Relaxed structures: Pd2Zn3

In Pd2Zn3, every Pd atom was replaced by Cu, Ag or Ir. Each began in the structure of Pd2Zn3, and the atoms and the lattice relaxed within its symmetry.

Pd2Zn3 (R-3m), relaxed in MS-B86bl (VASP):
{"group": "R-3m", "cell": {"a": 4.21, "c": 13.787}, "sites": [["Pd", "6c", 0, 0, 0.3977], ["Zn", "3a", 0, 0, 0], ["Zn", "6c", 0, 0, 0.202]]}

Pd2Zn3 (R-3m), relaxed in HISS (our DFT code):
{"group": "R-3m", "cell": {"a": 4.219, "c": 13.876}, "sites": [["Pd", "6c", 0, 0, 0.3979], ["Zn", "3a", 0, 0, 0], ["Zn", "6c", 0, 0, 0.2032]]}

Pd2Zn3 (R-3m), relaxed in vdW-DF-C09 (SIESTA):
{"group": "R-3m", "cell": {"a": 4.182, "c": 13.589}, "sites": [["Pd", "6c", 0, 0, 0.3978], ["Zn", "3a", 0, 0, 0], ["Zn", "6c", 0, 0, 0.1997]]}

Cu2Zn3 (R-3m), unstable to distortion according to a learned potential, relaxed in MS-B86bl (VASP):
{"group": "R-3m", "cell": {"a": 4.169, "c": 12.772}, "sites": [["Cu", "6c", 0, 0, 0.4014], ["Zn", "3a", 0, 0, 0], ["Zn", "6c", 0, 0, 0.205]]}

Cu2Zn3 (R-3m), unstable to distortion according to a learned potential, relaxed in r2SCAN+SOC (our DFT code):
{"group": "R-3m", "cell": {"a": 4.157, "c": 12.739}, "sites": [["Cu", "6c", 0, 0, 0.4016], ["Zn", "3a", 0, 0, 0], ["Zn", "6c", 0, 0, 0.2056]]}

Cu2Zn3 (R-3m), unstable to distortion according to a learned potential, relaxed in HISS (our DFT code):
{"group": "R-3m", "cell": {"a": 4.194, "c": 12.932}, "sites": [["Cu", "6c", 0, 0, 0.4017], ["Zn", "3a", 0, 0, 0], ["Zn", "6c", 0, 0, 0.2056]]}

Cu2Zn3 (R-3m), unstable to distortion according to a learned potential, relaxed in vdW-DF-C09 (SIESTA):
{"group": "R-3m", "cell": {"a": 4.128, "c": 12.635}, "sites": [["Cu", "6c", 0, 0, 0.4018], ["Zn", "3a", 0, 0, 0], ["Zn", "6c", 0, 0, 0.2044]]}

Ag2Zn3 (R-3m), unstable to distortion according to a learned potential, relaxed in MS-B86bl (VASP):
{"group": "R-3m", "cell": {"a": 4.424, "c": 13.514}, "sites": [["Ag", "6c", 0, 0, 0.3969], ["Zn", "3a", 0, 0, 0], ["Zn", "6c", 0, 0, 0.1958]]}

Ag2Zn3 (R-3m), unstable to distortion according to a learned potential, relaxed in r2SCAN+SOC (our DFT code):
{"group": "R-3m", "cell": {"a": 4.421, "c": 13.497}, "sites": [["Ag", "6c", 0, 0, 0.3966], ["Zn", "3a", 0, 0, 0], ["Zn", "6c", 0, 0, 0.1952]]}

Ag2Zn3 (R-3m), unstable to distortion according to a learned potential, relaxed in HISS (our DFT code):
{"group": "R-3m", "cell": {"a": 4.441, "c": 13.721}, "sites": [["Ag", "6c", 0, 0, 0.3976], ["Zn", "3a", 0, 0, 0], ["Zn", "6c", 0, 0, 0.1967]]}

Ag2Zn3 (R-3m), unstable to distortion according to a learned potential, relaxed in vdW-DF-C09 (SIESTA):
{"group": "R-3m", "cell": {"a": 4.374, "c": 13.39}, "sites": [["Ag", "6c", 0, 0, 0.3974], ["Zn", "3a", 0, 0, 0], ["Zn", "6c", 0, 0, 0.1956]]}

Ir2Zn3 (R-3m), unstable to distortion according to a learned potential, relaxed in PBEsol (our DFT code):
{"group": "R-3m", "cell": {"a": 4.196, "c": 13.326}, "sites": [["Ir", "6c", 0, 0, 0.3997], ["Zn", "3a", 0, 0, 0], ["Zn", "6c", 0, 0, 0.1965]]}

Ir2Zn3 (R-3m), unstable to distortion according to a learned potential, relaxed in MS-B86bl (VASP):
{"group": "R-3m", "cell": {"a": 4.218, "c": 13.337}, "sites": [["Ir", "6c", 0, 0, 0.4005], ["Zn", "3a", 0, 0, 0], ["Zn", "6c", 0, 0, 0.1989]]}

Ir2Zn3 (R-3m), unstable to distortion according to a learned potential, relaxed in r2SCAN+SOC (our DFT code):
{"group": "R-3m", "cell": {"a": 4.215, "c": 13.386}, "sites": [["Ir", "6c", 0, 0, 0.4003], ["Zn", "3a", 0, 0, 0], ["Zn", "6c", 0, 0, 0.1976]]}

Ir2Zn3 (R-3m), unstable to distortion according to a learned potential, relaxed in HSE06 (our DFT code):
{"group": "R-3m", "cell": {"a": 4.227, "c": 13.448}, "sites": [["Ir", "6c", 0, 0, 0.4012], ["Zn", "3a", 0, 0, 0], ["Zn", "6c", 0, 0, 0.1992]]}

Ir2Zn3 (R-3m), unstable to distortion according to a learned potential, relaxed in HISS (our DFT code):
{"group": "R-3m", "cell": {"a": 4.22, "c": 13.4}, "sites": [["Ir", "6c", 0, 0, 0.4035], ["Zn", "3a", 0, 0, 0], ["Zn", "6c", 0, 0, 0.2009]]}

Ir2Zn3 (R-3m), unstable to distortion according to a learned potential, relaxed in vdW-DF-C09 (SIESTA):
{"group": "R-3m", "cell": {"a": 4.207, "c": 13.252}, "sites": [["Ir", "6c", 0, 0, 0.3996], ["Zn", "3a", 0, 0, 0], ["Zn", "6c", 0, 0, 0.1956]]}

Cu2Zn3 (R-3m), held on the lattice of Pd2Zn3, relaxed in r2SCAN (our DFT code):
{"group": "R-3m", "cell": {"a": 4.198, "c": 13.806}, "sites": [["Cu", "6c", 0, 0, 0.4011], ["Zn", "3a", 0, 0, 0], ["Zn", "6c", 0, 0, 0.2072]]}

Cu2Zn3 (R-3m), held on the lattice of Pd2Zn3, relaxed in PBEsol (our DFT code):
{"group": "R-3m", "cell": {"a": 4.181, "c": 13.697}, "sites": [["Cu", "6c", 0, 0, 0.4013], ["Zn", "3a", 0, 0, 0], ["Zn", "6c", 0, 0, 0.2072]]}

Cu2Zn3 (R-3m), held on the lattice of Pd2Zn3, relaxed in MS-B86bl (VASP):
{"group": "R-3m", "cell": {"a": 4.21, "c": 13.788}, "sites": [["Cu", "6c", 0, 0, 0.4002], ["Zn", "3a", 0, 0, 0], ["Zn", "6c", 0, 0, 0.2061]]}

Cu2Zn3 (R-3m), held on the lattice of Pd2Zn3, relaxed in r2SCAN+SOC (our DFT code):
{"group": "R-3m", "cell": {"a": 4.197, "c": 13.808}, "sites": [["Cu", "6c", 0, 0, 0.4011], ["Zn", "3a", 0, 0, 0], ["Zn", "6c", 0, 0, 0.2072]]}

Cu2Zn3 (R-3m), held on the lattice of Pd2Zn3, relaxed in HSE06 (our DFT code):
{"group": "R-3m", "cell": {"a": 4.232, "c": 13.928}, "sites": [["Cu", "6c", 0, 0, 0.4012], ["Zn", "3a", 0, 0, 0], ["Zn", "6c", 0, 0, 0.2071]]}

Cu2Zn3 (R-3m), held on the lattice of Pd2Zn3, relaxed in HISS (our DFT code):
{"group": "R-3m", "cell": {"a": 4.219, "c": 13.878}, "sites": [["Cu", "6c", 0, 0, 0.401], ["Zn", "3a", 0, 0, 0], ["Zn", "6c", 0, 0, 0.2065]]}

Cu2Zn3 (R-3m), held on the lattice of Pd2Zn3, relaxed in vdW-DF-C09 (SIESTA):
{"group": "R-3m", "cell": {"a": 4.183, "c": 13.585}, "sites": [["Cu", "6c", 0, 0, 0.4025], ["Zn", "3a", 0, 0, 0], ["Zn", "6c", 0, 0, 0.2055]]}
